Relaxed structures: Zr3Ti3CoSe2

The amount of Cl in Zr3Ti3CoSe2 was varied, by putting it in place of one Se atom in cells of 54, 27 and 18 atoms. In each cell the atoms and the lattice relaxed.

Zr3Ti3CoSe2 (P-62m), relaxed in WC (Quantum ESPRESSO):
{"group": "P-62m", "cell": {"a": 7.101, "c": 3.473}, "sites": [["Co", "1a", 0, 0, 0], ["Se", "2d", "1/3", "2/3", 0.5], ["Ti", "3g", 0, 0.2393, 0.5], ["Zr", "3f", 0, 0.5877, 0]]}

Zr3Ti3CoSe2 (P-62m), relaxed in r2SCAN+rVV10 (our DFT code):
{"group": "P-62m", "cell": {"a": 7.133, "c": 3.498}, "sites": [["Co", "1a", 0, 0, 0], ["Se", "2d", "1/3", "2/3", 0.5], ["Ti", "3g", 0, 0.2382, 0.5], ["Zr", "3f", 0, 0.5877, 0]]}

Zr3Ti3CoSe2 (P-62m), relaxed in HSEsol (our DFT code):
{"group": "P-62m", "cell": {"a": 7.075, "c": 3.45}, "sites": [["Co", "1a", 0, 0, 0], ["Se", "2d", "1/3", "2/3", 0.5], ["Ti", "3g", 0, 0.2367, 0.5], ["Zr", "3f", 0, 0.5858, 0]]}

Cl substituting for Se in Zr3Ti3CoSe2 (P-62m), 8.33% Cl, relaxed in r2SCAN (our DFT code):
{"group": "R3", "cell": {"a": 12.392, "c": 20.98}, "sites": [["Cl", "3a", 0, 0, 0.0832], ["Co", "9b", 0.0001, 0.6675, 0.1666], ["Co", "9b", 0.0002, 0.6663, 0.6667], ["Se", "3a", 0, 0, 0.2491], ["Se", "3a", 0, 0, 0.4167], ["Se", "3a", 0, 0, 0.5835], ["Se", "3a", 0, 0, 0.7502], ["Se", "3a", 0, 0, 0.9174], ["Se", "9b", 0, 0.3334, 0.5833], ["Se", "9b", 0.0005, 0.3327, 0.4167], ["Ti", "9b", 0.0778, 0.5863, 0.7499], ["Ti", "9b", 0.0787, 0.5865, 0.4167], ["Ti", "9b", 0.0789, 0.825, 0.4168], ["Ti", "9b", 0.0789, 0.5872, 0.2504], ["Ti", "9b", 0.079, 0.8253, 0.2499], ["Ti", "9b", 0.0792, 0.587, 0.5831], ["Zr", "9b", 0.1951, 0.4712, 0.8327], ["Zr", "9b", 0.1951, 0.4709, 0.667], ["Zr", "9b", 0.1954, 0.058, 0.3332], ["Zr", "9b", 0.1957, 0.0584, 0.5002], ["Zr", "9b", 0.196, 0.4706, 0.5001], ["Zr", "9b", 0.196, 0.4706, 0.3335]]}

Cl substituting for Se in Zr3Ti3CoSe2 (P-62m), 8.33% Cl, relaxed in PBEsol (our DFT code):
{"group": "R3", "cell": {"a": 12.275, "c": 20.75}, "sites": [["Cl", "3a", 0, 0, 0.0833], ["Co", "9b", 0, 0.6676, 0], ["Co", "9b", 0.0002, 0.6671, 0.1666], ["Se", "3a", 0, 0, 0.2494], ["Se", "3a", 0, 0, 0.4167], ["Se", "3a", 0, 0, 0.5836], ["Se", "3a", 0, 0, 0.7501], ["Se", "3a", 0, 0, 0.9171], ["Se", "9b", 0.0001, 0.3338, 0.5833], ["Se", "9b", 0.0003, 0.3328, 0.4167], ["Ti", "9b", 0.079, 0.5859, 0.7501], ["Ti", "9b", 0.0793, 0.586, 0.4167], ["Ti", "9b", 0.0795, 0.8262, 0.4166], ["Ti", "9b", 0.0795, 0.5864, 0.2505], ["Ti", "9b", 0.0797, 0.8265, 0.2499], ["Ti", "9b", 0.0799, 0.5865, 0.583], ["Zr", "9b", 0.1949, 0.057, 0.0006], ["Zr", "9b", 0.1949, 0.0573, 0.1659], ["Zr", "9b", 0.1955, 0.0583, 0.3332], ["Zr", "9b", 0.1957, 0.0581, 0.5002], ["Zr", "9b", 0.1959, 0.4705, 0.3334], ["Zr", "9b", 0.1959, 0.0585, 0.8333]]}

Cl substituting for Se in Zr3Ti3CoSe2 (P-62m), 8.33% Cl, relaxed in r2SCAN+rVV10 (our DFT code):
{"group": "R3", "cell": {"a": 12.351, "c": 20.93}, "sites": [["Cl", "3a", 0, 0, 0.7499], ["Co", "9b", 0, 0.6669, 0.8332], ["Co", "9b", 0.0003, 0.6664, 0.3334], ["Se", "3a", 0, 0, 0.0833], ["Se", "3a", 0, 0, 0.2502], ["Se", "3a", 0, 0, 0.4168], ["Se", "3a", 0, 0, 0.5841], ["Se", "3a", 0, 0, 0.9158], ["Se", "9b", 0.0001, 0.3336, 0.25], ["Se", "9b", 0.0004, 0.3327, 0.0833], ["Ti", "9b", 0.0782, 0.5862, 0.4167], ["Ti", "9b", 0.0789, 0.5864, 0.0833], ["Ti", "9b", 0.079, 0.8253, 0.0833], ["Ti", "9b", 0.079, 0.587, 0.9171], ["Ti", "9b", 0.0792, 0.8256, 0.9164], ["Ti", "9b", 0.0795, 0.5869, 0.2498], ["Zr", "9b", 0.1953, 0.4712, 0.3338], ["Zr", "9b", 0.1954, 0.4712, 0.4993], ["Zr", "9b", 0.1954, 0.0581, 0.9998], ["Zr", "9b", 0.1957, 0.0582, 0.1669], ["Zr", "9b", 0.1959, 0.0585, 0.5001], ["Zr", "9b", 0.1959, 0.4706, 0.0001]]}

Cl substituting for Se in Zr3Ti3CoSe2 (P-62m), 8.33% Cl, relaxed in HSE06 (our DFT code):
{"group": "R3", "cell": {"a": 12.357, "c": 20.819}, "sites": [["Cl", "3a", 0, 0, 0.0833], ["Co", "9b", 0, 0.6665, 0.8332], ["Co", "9b", 0.0002, 0.6662, 0.6667], ["Se", "3a", 0, 0, 0.2491], ["Se", "3a", 0, 0, 0.4166], ["Se", "3a", 0, 0, 0.5836], ["Se", "3a", 0, 0, 0.7501], ["Se", "3a", 0, 0, 0.9174], ["Se", "9b", 0.0001, 0.3335, 0.5833], ["Se", "9b", 0.0003, 0.3327, 0.4167], ["Ti", "9b", 0.0769, 0.5868, 0.7501], ["Ti", "9b", 0.0781, 0.5872, 0.4166], ["Ti", "9b", 0.0784, 0.5878, 0.2504], ["Ti", "9b", 0.0785, 0.824, 0.4166], ["Ti", "9b", 0.0785, 0.8241, 0.2497], ["Ti", "9b", 0.0788, 0.5876, 0.5832], ["Zr", "9b", 0.1947, 0.4717, 0.6671], ["Zr", "9b", 0.1948, 0.4716, 0.8327], ["Zr", "9b", 0.1949, 0.0569, 0.3331], ["Zr", "9b", 0.1951, 0.057, 0.5002], ["Zr", "9b", 0.1953, 0.4713, 0.5001], ["Zr", "9b", 0.1953, 0.4711, 0.3334]]}

Cl substituting for Se in Zr3Ti3CoSe2 (P-62m), 8.33% Cl, relaxed in HSEsol (our DFT code):
{"group": "R3", "cell": {"a": 12.251, "c": 20.65}, "sites": [["Cl", "3a", 0, 0, 0.7499], ["Co", "9b", 0.0001, 0.6677, 0.8332], ["Co", "9b", 0.0003, 0.6663, 0.3334], ["Se", "3a", 0, 0, 0.0834], ["Se", "3a", 0, 0, 0.2502], ["Se", "3a", 0, 0, 0.4168], ["Se", "3a", 0, 0, 0.5839], ["Se", "3a", 0, 0, 0.916], ["Se", "9b", 0, 0.3336, 0.25], ["Se", "9b", 0.0003, 0.3327, 0.0834], ["Ti", "9b", 0.0777, 0.5868, 0.4166], ["Ti", "9b", 0.0783, 0.587, 0.0833], ["Ti", "9b", 0.0785, 0.5876, 0.917], ["Ti", "9b", 0.0786, 0.8242, 0.0834], ["Ti", "9b", 0.0786, 0.8245, 0.9166], ["Ti", "9b", 0.0789, 0.5875, 0.2497], ["Zr", "9b", 0.1942, 0.0558, 0.8325], ["Zr", "9b", 0.1945, 0.0561, 0.6672], ["Zr", "9b", 0.1949, 0.0568, 0.9999], ["Zr", "9b", 0.1952, 0.0572, 0.1669], ["Zr", "9b", 0.1953, 0.4712, 0.1667], ["Zr", "9b", 0.1953, 0.4712, 0.0001]]}

Cl substituting for Se in Zr3Ti3CoSe2 (P-62m), 16.7% Cl, relaxed in r2SCAN (our DFT code):
{"group": "R3", "cell": {"a": 12.383, "c": 10.473}, "sites": [["Cl", "3a", 0, 0, 0.5001], ["Co", "9b", 0.0002, 0.3337, 0.9998], ["Se", "3a", 0, 0, 0.1681], ["Se", "3a", 0, 0, 0.8318], ["Se", "9b", 0.0012, 0.6672, 0.8334], ["Ti", "9b", 0.1581, 0.4107, 0.1675], ["Ti", "9b", 0.1588, 0.4123, 0.4996], ["Ti", "9b", 0.1588, 0.4129, 0.833], ["Zr", "9b", 0.0574, 0.862, 0.3346], ["Zr", "9b", 0.0578, 0.862, 0.6656], ["Zr", "9b", 0.0583, 0.8628, 0.9999]]}

Cl substituting for Se in Zr3Ti3CoSe2 (P-62m), 16.7% Cl, relaxed in PBEsol (our DFT code):
{"group": "R3", "cell": {"a": 12.257, "c": 10.365}, "sites": [["Cl", "3a", 0, 0, 0.1667], ["Co", "9b", 0.0001, 0.3337, 0.6664], ["Se", "3a", 0, 0, 0.4988], ["Se", "3a", 0, 0, 0.8344], ["Se", "9b", 0.0013, 0.6674, 0.5], ["Ti", "9b", 0.1596, 0.4118, 0.8343], ["Ti", "9b", 0.1599, 0.4135, 0.4997], ["Ti", "9b", 0.1602, 0.413, 0.1663], ["Zr", "9b", 0.0571, 0.8622, 0.0017], ["Zr", "9b", 0.0576, 0.8625, 0.3318], ["Zr", "9b", 0.0583, 0.8627, 0.6666]]}

Cl substituting for Se in Zr3Ti3CoSe2 (P-62m), 16.7% Cl, relaxed in r2SCAN+rVV10 (our DFT code):
{"group": "R3", "cell": {"a": 12.338, "c": 10.453}, "sites": [["Cl", "3a", 0, 0, 0.1669], ["Co", "9b", 0.0005, 0.3338, 0.6665], ["Se", "3a", 0, 0, 0.4983], ["Se", "3a", 0, 0, 0.8346], ["Se", "9b", 0.0013, 0.6673, 0.5], ["Ti", "9b", 0.1585, 0.4111, 0.8345], ["Ti", "9b", 0.1591, 0.413, 0.4996], ["Ti", "9b", 0.1591, 0.4125, 0.1661], ["Zr", "9b", 0.057, 0.862, 0.0016], ["Zr", "9b", 0.0578, 0.8622, 0.332], ["Zr", "9b", 0.0582, 0.8627, 0.6664]]}

Cl substituting for Se in Zr3Ti3CoSe2 (P-62m), 16.7% Cl, relaxed in HSE06 (our DFT code):
{"group": "R3", "cell": {"a": 12.349, "c": 10.393}, "sites": [["Cl", "3a", 0, 0, 0.5004], ["Co", "9b", 0.001, 0.3338, 0.9998], ["Se", "3a", 0, 0, 0.1678], ["Se", "3a", 0, 0, 0.8316], ["Se", "9b", 0.0013, 0.6671, 0.8334], ["Ti", "9b", 0.1564, 0.4096, 0.1683], ["Ti", "9b", 0.1575, 0.4116, 0.499], ["Ti", "9b", 0.1578, 0.4124, 0.8328], ["Zr", "9b", 0.0557, 0.8613, 0.3351], ["Zr", "9b", 0.0569, 0.862, 0.9996], ["Zr", "9b", 0.057, 0.8615, 0.6654]]}

Cl substituting for Se in Zr3Ti3CoSe2 (P-62m), 16.7% Cl, relaxed in HSEsol (our DFT code):
{"group": "R3", "cell": {"a": 12.243, "c": 10.3}, "sites": [["Cl", "3a", 0, 0, 0.5], ["Co", "9b", 0.0001, 0.3336, 0.9998], ["Se", "3a", 0, 0, 0.1678], ["Se", "3a", 0, 0, 0.832], ["Se", "9b", 0.0012, 0.6671, 0.8334], ["Ti", "9b", 0.1571, 0.4103, 0.1677], ["Ti", "9b", 0.158, 0.4119, 0.4995], ["Ti", "9b", 0.1581, 0.4125, 0.8329], ["Zr", "9b", 0.056, 0.8619, 0.335], ["Zr", "9b", 0.0565, 0.8618, 0.6653], ["Zr", "9b", 0.057, 0.8621, 0.9998]]}

Cl substituting for Se in Zr3Ti3CoSe2 (P-62m), 25% Cl, relaxed in r2SCAN (our DFT code):
{"group": "P-6", "cell": {"a": 7.135, "c": 6.984}, "sites": [["Cl", "1c", "1/3", "2/3", 0], ["Co", "2g", 0, 0, 0.2493], ["Se", "1d", "1/3", "2/3", 0.5], ["Se", "1e", "2/3", "1/3", 0], ["Se", "1f", "2/3", "1/3", 0.5], ["Ti", "3j", 0.2396, 0.2362, 0], ["Ti", "3k", 0.2389, 0.2384, 0.5], ["Zr", "6l", 0.0001, 0.4142, 0.2489]]}

Cl substituting for Se in Zr3Ti3CoSe2 (P-62m), 25% Cl, relaxed in PBEsol (our DFT code):
{"group": "P-6", "cell": {"a": 7.061, "c": 6.912}, "sites": [["Cl", "1b", 0, 0, 0.5], ["Co", "2i", "2/3", "1/3", 0.2505], ["Se", "1a", 0, 0, 0], ["Se", "1c", "1/3", "2/3", 0], ["Se", "1d", "1/3", "2/3", 0.5], ["Ti", "3j", 0.4267, 0.0928, 0], ["Ti", "3k", 0.4278, 0.0922, 0.5], ["Zr", "6l", 0.0805, 0.7482, 0.2518]]}

Cl substituting for Se in Zr3Ti3CoSe2 (P-62m), 25% Cl, relaxed in WC (Quantum ESPRESSO):
{"group": "P-6", "cell": {"a": 7.073, "c": 6.925}, "sites": [["Cl", "1b", 0, 0, 0.5], ["Co", "2i", "2/3", "1/3", 0.2505], ["Se", "1a", 0, 0, 0], ["Se", "1c", "1/3", "2/3", 0], ["Se", "1d", "1/3", "2/3", 0.5], ["Ti", "3j", 0.4272, 0.0933, 0], ["Ti", "3k", 0.4284, 0.0926, 0.5], ["Zr", "6l", 0.0804, 0.7481, 0.2518]]}

Cl substituting for Se in Zr3Ti3CoSe2 (P-62m), 25% Cl, relaxed in r2SCAN+rVV10 (our DFT code):
{"group": "P-6", "cell": {"a": 7.111, "c": 6.966}, "sites": [["Cl", "1c", "1/3", "2/3", 0], ["Co", "2g", 0, 0, 0.2493], ["Se", "1d", "1/3", "2/3", 0.5], ["Se", "1e", "2/3", "1/3", 0], ["Se", "1f", "2/3", "1/3", 0.5], ["Ti", "3j", 0.24, 0.2371, 0], ["Ti", "3k", 0.2392, 0.2388, 0.5], ["Zr", "6l", 0.0004, 0.4145, 0.2486]]}

Cl substituting for Se in Zr3Ti3CoSe2 (P-62m), 25% Cl, relaxed in HSE06 (our DFT code):
{"group": "P-6", "cell": {"a": 7.113, "c": 6.931}, "sites": [["Cl", "1a", 0, 0, 0], ["Co", "2i", "2/3", "1/3", 0.2491], ["Se", "1b", 0, 0, 0.5], ["Se", "1c", "1/3", "2/3", 0], ["Se", "1d", "1/3", "2/3", 0.5], ["Ti", "3j", 0.4322, 0.3371, 0], ["Ti", "3k", 0.4293, 0.3335, 0.5], ["Zr", "6l", 0.0826, 0.3332, 0.2488]]}

Cl substituting for Se in Zr3Ti3CoSe2 (P-62m), 25% Cl, relaxed in HSEsol (our DFT code):
{"group": "P-6", "cell": {"a": 7.048, "c": 6.876}, "sites": [["Cl", "1a", 0, 0, 0], ["Co", "2i", "2/3", "1/3", 0.2492], ["Se", "1b", 0, 0, 0.5], ["Se", "1c", "1/3", "2/3", 0], ["Se", "1d", "1/3", "2/3", 0.5], ["Ti", "3j", 0.4312, 0.3365, 0], ["Ti", "3k", 0.4288, 0.3334, 0.5], ["Zr", "6l", 0.0825, 0.3323, 0.2484]]}
